Relaxed structures: Ag8Cu

One point defect at a time was put into Ag8Cu: Cu vacancy; Cu-on-Ag antisite (site 4 of 4); Cu interstitial. The perfect cell has 36 atoms. Its lattice was held, and the atoms relaxed.

A neutral Cu vacancy in Ag8Cu (P-3m1), 36-atom cell, relaxed in r2SCAN:
{"group": "P-3m1", "cell": {"a": 5.78, "c": 20.762}, "sites": [["Ag", "2c", 0, 0, 0.3281], ["Ag", "2d", "1/3", "2/3", 0.214], ["Ag", "2d", "1/3", "2/3", 0.5574], ["Ag", "2d", "1/3", "2/3", 0.9008], ["Ag", "6i", 0, 0.5, 0.6721], ["Ag", "6i", 0.1651, 0.3301, 0.0984], ["Ag", "6i", 0.1665, 0.3329, 0.7866], ["Ag", "6i", 0.1668, 0.3335, 0.4427], ["Cu", "3e", 0, 0.5, 0]]}

A neutral Cu vacancy in Ag8Cu (P-3m1), 36-atom cell, relaxed in PBEsol:
{"group": "P-3m1", "cell": {"a": 5.712, "c": 20.546}, "sites": [["Ag", "2c", 0, 0, 0.3285], ["Ag", "2d", "1/3", "2/3", 0.2144], ["Ag", "2d", "1/3", "2/3", 0.5573], ["Ag", "2d", "1/3", "2/3", 0.8999], ["Ag", "6i", 0, 0.5, 0.6717], ["Ag", "6i", 0.1652, 0.3304, 0.0991], ["Ag", "6i", 0.1664, 0.3329, 0.786], ["Ag", "6i", 0.1667, 0.3335, 0.4428], ["Cu", "3e", 0, 0.5, 0]]}

A neutral Cu-on-Ag antisite (site 4 of 4) in Ag8Cu (P-3m1), 36-atom cell, relaxed in r2SCAN:
{"group": "P3m1", "cell": {"a": 5.78, "c": 20.762}, "sites": [["Ag", "1a", 0, 0, 0.1023], ["Ag", "1a", 0, 0, 0.4436], ["Ag", "1b", "1/3", "2/3", 0.3298], ["Ag", "1b", "1/3", "2/3", 0.6714], ["Ag", "1c", "2/3", "1/3", 0.2141], ["Ag", "1c", "2/3", "1/3", 0.5596], ["Ag", "1c", "2/3", "1/3", 0.9014], ["Ag", "3d", 0.0001, 0.5001, 0.0987], ["Ag", "3d", 0.1649, 0.3298, 0.8956], ["Ag", "3d", 0.1663, 0.3326, 0.5584], ["Ag", "3d", 0.1672, 0.3345, 0.215], ["Ag", "3d", 0.3296, 0.1648, 0.674], ["Ag", "3d", 0.3338, 0.1669, 0.3294], ["Ag", "3d", 0.5002, 0.0004, 0.444], ["Ag", "3d", 0.5004, 0.0009, 0.785], ["Cu", "1a", 0, 0, 0.7843], ["Cu", "1b", "1/3", "2/3", 0.9969], ["Cu", "3d", 0.3166, 0.1583, 0.9988]]}

A neutral Cu-on-Ag antisite (site 4 of 4) in Ag8Cu (P-3m1), 36-atom cell, relaxed in PBEsol:
{"group": "P3m1", "cell": {"a": 5.712, "c": 20.546}, "sites": [["Ag", "1a", 0, 0, 0.1019], ["Ag", "1a", 0, 0, 0.4436], ["Ag", "1b", "1/3", "2/3", 0.3299], ["Ag", "1b", "1/3", "2/3", 0.6711], ["Ag", "1c", "2/3", "1/3", 0.2148], ["Ag", "1c", "2/3", "1/3", 0.5592], ["Ag", "1c", "2/3", "1/3", 0.8995], ["Ag", "3d", 0.0002, 0.5001, 0.0998], ["Ag", "3d", 0.165, 0.3301, 0.8956], ["Ag", "3d", 0.1663, 0.3326, 0.5582], ["Ag", "3d", 0.167, 0.334, 0.2154], ["Ag", "3d", 0.3299, 0.1649, 0.6735], ["Ag", "3d", 0.3336, 0.1668, 0.3296], ["Ag", "3d", 0.5002, 0.0003, 0.4441], ["Ag", "3d", 0.5002, 0.0004, 0.7845], ["Cu", "1a", 0, 0, 0.7841], ["Cu", "1b", "1/3", "2/3", 0.9975], ["Cu", "3d", 0.324, 0.162, 0.9988]]}

A neutral Cu interstitial in Ag8Cu (P-3m1), 36-atom cell, relaxed in r2SCAN:
{"group": "C2", "cell": {"a": 10.011, "b": 5.78, "c": 20.762, "beta": 90.0}, "sites": [["Ag", "4c", 0.0221, 0.2591, 0.3973], ["Ag", "4c", 0.0234, 0.4912, 0.8303], ["Ag", "4c", 0.0251, 0.992, 0.8318], ["Ag", "4c", 0.0284, 0.7477, 0.3901], ["Ag", "4c", 0.075, 0.2422, 0.0563], ["Ag", "4c", 0.0753, 0.7416, 0.0566], ["Ag", "4c", 0.124, 0.2406, 0.7171], ["Ag", "4c", 0.1248, 0.7408, 0.7195], ["Ag", "4c", 0.1248, 0.9949, 0.2799], ["Ag", "4c", 0.1288, 0.4915, 0.2831], ["Ag", "4c", 0.1744, 0.4916, 0.9431], ["Ag", "4c", 0.1752, 0.9916, 0.9442], ["Ag", "4c", 0.2189, 0.9837, 0.5995], ["Ag", "4c", 0.2255, 0.2421, 0.1683], ["Ag", "4c", 0.2263, 0.7413, 0.1693], ["Ag", "4c", 0.2309, 0.4909, 0.6068], ["Cu", "2b", 0, 0.9831, 0.5], ["Cu", "4c", 0.115, 0.6319, 0.5034], ["Cu", "4c", 0.1689, 0.2494, 0.5003]]}

A neutral Cu interstitial in Ag8Cu (P-3m1), 36-atom cell, relaxed in PBEsol:
{"group": "C2", "cell": {"a": 9.894, "b": 5.712, "c": 20.546, "beta": 90.0}, "sites": [["Ag", "4c", 0.0224, 0.7622, 0.8969], ["Ag", "4c", 0.0233, 0.9949, 0.3304], ["Ag", "4c", 0.0248, 0.4956, 0.3319], ["Ag", "4c", 0.0286, 0.2509, 0.8898], ["Ag", "4c", 0.0751, 0.7458, 0.5562], ["Ag", "4c", 0.0754, 0.2453, 0.5565], ["Ag", "4c", 0.1236, 0.744, 0.2174], ["Ag", "4c", 0.1245, 0.2442, 0.2197], ["Ag", "4c", 0.1252, 0.4983, 0.7796], ["Ag", "4c", 0.1291, 0.9949, 0.7827], ["Ag", "4c", 0.1743, 0.9951, 0.4432], ["Ag", "4c", 0.1751, 0.4952, 0.4442], ["Ag", "4c", 0.2187, 0.487, 0.1], ["Ag", "4c", 0.2257, 0.7456, 0.6682], ["Ag", "4c", 0.2266, 0.2448, 0.6692], ["Ag", "4c", 0.2307, 0.994, 0.1071], ["Cu", "2a", 0, 0.486, 0], ["Cu", "4c", 0.115, 0.1345, 0.0034], ["Cu", "4c", 0.169, 0.7521, 0.0003]]}
